Si5Ge2Sn3 (Imm2)

The starting structure is that of Si (Fd-3m), with 1/5 of the Si replaced by Ge and 3/10 of the Si replaced by Sn in one ordered arrangement.

r2SCAN: meta-GGA DFT (VASP), gave the structure
HSE06: hybrid DFT (VASP), at the r2SCAN geometry
PBEsol: plane-wave DFT (VASP), relaxed for itself

Computing times, on virtual CPUs of a shared Intel Xeon server
Method | k-points | One run
r2SCAN (VASP) | 7×7×7 | 2 min on 8 CPUs
PBEsol (VASP) | 7×7×7 | 2.5 min on 6 CPUs
HSE06 (VASP) | 4×4×4 | 34 min on 16 CPUs
One run is the wall time to compute the 10-atom cell from scratch, at fixed geometry with those k-points, plus any analysis of its bands, orbitals and charges, which differs between methods.

The density of states is a broadened average over interpolated bands, and can be 20% or more from the value at the Fermi level itself.

{"space_group": "Imm2 (No. 44)", "abc_angstrom": [4.11, 4.114, 29.216], "angles": [90, 90, 90], "sites": [["Si", "2a", 0, 0, 0.8904], ["Si", "2b", 0.5, 0, 0.2549], ["Si", "2a", 0, 0, 0.2988], ["Si", "2a", 0, 0, 0.7112], ["Si", "2a", 0, 0, 0.4962], ["Ge", "2b", 0, 0.5, 0.3447], ["Ge", "2a", 0, 0, 0.1035], ["Sn", "2b", 0, 0.5, 0.1579], ["Sn", "2b", 0.5, 0, 0.0489], ["Sn", "2b", 0.5, 0, 0.4434]]}

Property | Method and value
Band gap (eV) | r2SCAN gives 0.12, HSE06 gives 0.51, PBEsol gives 0.00
Formation energy (eV/atom) | r2SCAN gives 0.120, PBEsol gives 0.109
Volume per atom (Å³) | r2SCAN gives 24.70, PBEsol gives 24.52
Density of states at E_F (states/eV per atom) | PBEsol gives 0.05

The r2SCAN gap is so narrow that the bands may be crossed or inverted.

At 0 K, the machine-learned potential PET-MAD-S 1.6 finds no imaginary vibration in a supercell of 40 atoms. In r2SCAN it is unstable against its elements.